Relaxed structures: Ba4Ca5

In Ba4Ca5, one Ba atom in 12 was replaced by Sr, Y or La. All runs used one cell of 27 atoms, in which the atoms and the lattice relaxed.

Ba4Ca5 (I4/mmm), relaxed in HSE06:
{"group": "I4/mmm", "cell": {"a": 12.525, "c": 6.21}, "sites": [["Ba", "8i", 0, 0.3208, 0], ["Ca", "2a", 0, 0, 0], ["Ca", "8h", 0.1597, 0.1597, 0.5]]}

Ba4Ca5 (I4/mmm), relaxed in HSE12:
{"group": "I4/mmm", "cell": {"a": 12.564, "c": 6.226}, "sites": [["Ba", "8i", 0, 0.3207, 0], ["Ca", "2a", 0, 0, 0], ["Ca", "8h", 0.1598, 0.1598, 0.5]]}

Sr substituting for Ba in Ba4Ca5 (I4/mmm), 1 in 12, relaxed in r2SCAN:
{"group": "Imm2", "cell": {"a": 12.415, "b": 18.442, "c": 12.416}, "sites": [["Ba", "2a", 0, 0, 0.6788], ["Ba", "4c", 0.1793, 0.5, 0.4987], ["Ba", "4d", 0, 0.3331, 0.3208], ["Ba", "4d", 0, 0.3338, 0.6781], ["Ba", "8e", 0.1778, 0.1657, 0.4999], ["Ca", "2a", 0, 0, 0.0018], ["Ca", "4c", 0.1592, 0.5, 0.1595], ["Ca", "4c", 0.1623, 0.5, 0.8402], ["Ca", "4d", 0, 0.3336, 0.9997], ["Ca", "8e", 0.1586, 0.1652, 0.1607], ["Ca", "8e", 0.1592, 0.1672, 0.841], ["Sr", "2a", 0, 0, 0.3191]]}

Sr substituting for Ba in Ba4Ca5 (I4/mmm), 1 in 12, relaxed in PBEsol:
{"group": "Imm2", "cell": {"a": 12.014, "b": 18.017, "c": 12.015}, "sites": [["Ba", "2a", 0, 0, 0.6777], ["Ba", "4c", 0.1766, 0.5, 0.4989], ["Ba", "4d", 0, 0.3326, 0.323], ["Ba", "4d", 0, 0.3335, 0.6755], ["Ba", "8e", 0.176, 0.1659, 0.5], ["Ca", "2a", 0, 0, 0.0021], ["Ca", "4c", 0.1606, 0.5, 0.1607], ["Ca", "4c", 0.1627, 0.5, 0.8386], ["Ca", "4d", 0, 0.3336, 0.9995], ["Ca", "8e", 0.1603, 0.1654, 0.1616], ["Ca", "8e", 0.1607, 0.1671, 0.8398], ["Sr", "2a", 0, 0, 0.3226]]}

Sr substituting for Ba in Ba4Ca5 (I4/mmm), 1 in 12, relaxed in HSE06:
{"group": "Imm2", "cell": {"a": 12.541, "b": 18.45, "c": 12.537}, "sites": [["Ba", "2a", 0, 0, 0.6798], ["Ba", "4c", 0.1793, 0.5, 0.4982], ["Ba", "4d", 0, 0.333, 0.3204], ["Ba", "4d", 0, 0.3337, 0.6783], ["Ba", "8e", 0.1781, 0.1657, 0.4997], ["Ca", "2a", 0, 0, 0.0032], ["Ca", "4c", 0.16, 0.5, 0.1599], ["Ca", "4c", 0.163, 0.5, 0.839], ["Ca", "4d", 0, 0.3335, 0.9994], ["Ca", "8e", 0.1593, 0.1651, 0.1616], ["Ca", "8e", 0.16, 0.1672, 0.8402], ["Sr", "2a", 0, 0, 0.3207]]}

Sr substituting for Ba in Ba4Ca5 (I4/mmm), 1 in 12, relaxed in HSE12:
{"group": "Imm2", "cell": {"a": 12.578, "b": 18.497, "c": 12.576}, "sites": [["Ba", "2a", 0, 0, 0.6799], ["Ba", "4c", 0.1794, 0.5, 0.498], ["Ba", "4d", 0, 0.333, 0.3203], ["Ba", "4d", 0, 0.3337, 0.6784], ["Ba", "8e", 0.1781, 0.1657, 0.4997], ["Ca", "2a", 0, 0, 0.0033], ["Ca", "4c", 0.1601, 0.5, 0.1602], ["Ca", "4c", 0.1632, 0.5, 0.8388], ["Ca", "4d", 0, 0.3335, 0.9993], ["Ca", "8e", 0.1594, 0.165, 0.1618], ["Ca", "8e", 0.1601, 0.1672, 0.84], ["Sr", "2a", 0, 0, 0.3208]]}

Y substituting for Ba in Ba4Ca5 (I4/mmm), 1 in 12, relaxed in r2SCAN:
{"group": "Imm2", "cell": {"a": 12.235, "b": 18.479, "c": 12.242}, "sites": [["Ba", "2a", 0, 0, 0.6719], ["Ba", "4c", 0.1799, 0.5, 0.4989], ["Ba", "4d", 0, 0.3329, 0.3211], ["Ba", "4d", 0, 0.3339, 0.6776], ["Ba", "8e", 0.1745, 0.1635, 0.4977], ["Ca", "2a", 0, 0, 0.008], ["Ca", "4c", 0.1585, 0.5, 0.1596], ["Ca", "4c", 0.1708, 0.5, 0.8387], ["Ca", "4d", 0, 0.3334, 0.9999], ["Ca", "8e", 0.1558, 0.1607, 0.1646], ["Ca", "8e", 0.1594, 0.1674, 0.8411], ["Y", "2a", 0, 0, 0.315]]}

Y substituting for Ba in Ba4Ca5 (I4/mmm), 1 in 12, relaxed in PBEsol:
{"group": "Imm2", "cell": {"a": 11.866, "b": 17.979, "c": 11.864}, "sites": [["Ba", "2a", 0, 0, 0.6715], ["Ba", "4c", 0.1762, 0.5, 0.4981], ["Ba", "4d", 0, 0.3322, 0.3233], ["Ba", "4d", 0, 0.3333, 0.6747], ["Ba", "8e", 0.1726, 0.1634, 0.4976], ["Ca", "2a", 0, 0, 0.0094], ["Ca", "4c", 0.1599, 0.5, 0.1604], ["Ca", "4c", 0.1706, 0.5, 0.837], ["Ca", "4d", 0, 0.3331, 0.9996], ["Ca", "8e", 0.1575, 0.161, 0.1654], ["Ca", "8e", 0.161, 0.1673, 0.8398], ["Y", "2a", 0, 0, 0.3212]]}

Y substituting for Ba in Ba4Ca5 (I4/mmm), 1 in 12, relaxed in HSE06:
{"group": "Imm2", "cell": {"a": 12.407, "b": 18.391, "c": 12.414}, "sites": [["Ba", "2a", 0, 0, 0.6756], ["Ba", "4c", 0.1801, 0.5, 0.4975], ["Ba", "4d", 0, 0.3326, 0.3196], ["Ba", "4d", 0, 0.334, 0.677], ["Ba", "8e", 0.1747, 0.163, 0.4978], ["Ca", "2a", 0, 0, 0.0115], ["Ca", "4c", 0.159, 0.5, 0.1595], ["Ca", "4c", 0.1717, 0.5, 0.8369], ["Ca", "4d", 0, 0.3337, 0.9987], ["Ca", "8e", 0.1562, 0.1601, 0.1655], ["Ca", "8e", 0.1599, 0.1678, 0.8407], ["Y", "2a", 0, 0, 0.3184]]}

Y substituting for Ba in Ba4Ca5 (I4/mmm), 1 in 12, relaxed in HSE12:
{"group": "Imm2", "cell": {"a": 12.454, "b": 18.413, "c": 12.458}, "sites": [["Ba", "2a", 0, 0, 0.3241], ["Ba", "4c", 0.1803, 0.5, 0.5026], ["Ba", "4d", 0, 0.3326, 0.6807], ["Ba", "4d", 0, 0.3341, 0.3232], ["Ba", "8e", 0.1747, 0.1629, 0.5021], ["Ca", "2a", 0, 0, 0.9881], ["Ca", "4c", 0.1591, 0.5, 0.8403], ["Ca", "4c", 0.1718, 0.5, 0.1633], ["Ca", "4d", 0, 0.3338, 0.0017], ["Ca", "8e", 0.1562, 0.1601, 0.8343], ["Ca", "8e", 0.1599, 0.1679, 0.1594], ["Y", "2a", 0, 0, 0.6813]]}

La substituting for Ba in Ba4Ca5 (I4/mmm), 1 in 12, relaxed in r2SCAN:
{"group": "Imm2", "cell": {"a": 12.226, "b": 18.65, "c": 12.229}, "sites": [["Ba", "2a", 0, 0, 0.6685], ["Ba", "4c", 0.1793, 0.5, 0.5019], ["Ba", "4d", 0, 0.3334, 0.3231], ["Ba", "4d", 0, 0.3335, 0.6801], ["Ba", "8e", 0.1757, 0.1646, 0.4975], ["Ca", "2a", 0, 0, 0.003], ["Ca", "4c", 0.1585, 0.5, 0.1609], ["Ca", "4c", 0.1665, 0.5, 0.8407], ["Ca", "4d", 0, 0.3331, 0.002], ["Ca", "8e", 0.1564, 0.1629, 0.1622], ["Ca", "8e", 0.1595, 0.1665, 0.8402], ["La", "2a", 0, 0, 0.3117]]}

La substituting for Ba in Ba4Ca5 (I4/mmm), 1 in 12, relaxed in PBEsol:
{"group": "Imm2", "cell": {"a": 11.876, "b": 18.062, "c": 11.874}, "sites": [["Ba", "2a", 0, 0, 0.3308], ["Ba", "4c", 0.1759, 0.5, 0.5005], ["Ba", "4d", 0, 0.3331, 0.6757], ["Ba", "4d", 0, 0.3332, 0.3237], ["Ba", "8e", 0.1733, 0.1643, 0.5024], ["Ca", "2a", 0, 0, 0.9939], ["Ca", "4c", 0.16, 0.5, 0.8393], ["Ca", "4c", 0.1676, 0.5, 0.1618], ["Ca", "4d", 0, 0.3326, 0.9992], ["Ca", "8e", 0.1579, 0.1626, 0.8358], ["Ca", "8e", 0.161, 0.1667, 0.1608], ["La", "2a", 0, 0, 0.6785]]}

La substituting for Ba in Ba4Ca5 (I4/mmm), 1 in 12, relaxed in HSE06:
{"group": "Imm2", "cell": {"a": 12.364, "b": 18.655, "c": 12.369}, "sites": [["Ba", "2a", 0, 0, 0.3294], ["Ba", "4c", 0.1795, 0.5, 0.4986], ["Ba", "4d", 0, 0.3333, 0.678], ["Ba", "4d", 0, 0.3333, 0.3203], ["Ba", "8e", 0.1762, 0.1643, 0.5025], ["Ca", "2a", 0, 0, 0.995], ["Ca", "4c", 0.1587, 0.5, 0.8391], ["Ca", "4c", 0.1672, 0.5, 0.1605], ["Ca", "4d", 0, 0.3332, 0.9986], ["Ca", "8e", 0.1567, 0.1625, 0.8373], ["Ca", "8e", 0.16, 0.1665, 0.16], ["La", "2a", 0, 0, 0.6864]]}

La substituting for Ba in Ba4Ca5 (I4/mmm), 1 in 12, relaxed in HSE12:
{"group": "Imm2", "cell": {"a": 12.399, "b": 18.711, "c": 12.407}, "sites": [["Ba", "2a", 0, 0, 0.3298], ["Ba", "4c", 0.1797, 0.5, 0.4981], ["Ba", "4d", 0, 0.3332, 0.3201], ["Ba", "4d", 0, 0.3333, 0.6778], ["Ba", "8e", 0.1763, 0.1642, 0.5024], ["Ca", "2a", 0, 0, 0.9955], ["Ca", "4c", 0.1585, 0.5, 0.8387], ["Ca", "4c", 0.1669, 0.5, 0.1604], ["Ca", "4d", 0, 0.3333, 0.9984], ["Ca", "8e", 0.1566, 0.1626, 0.8376], ["Ca", "8e", 0.16, 0.1664, 0.16], ["La", "2a", 0, 0, 0.6876]]}
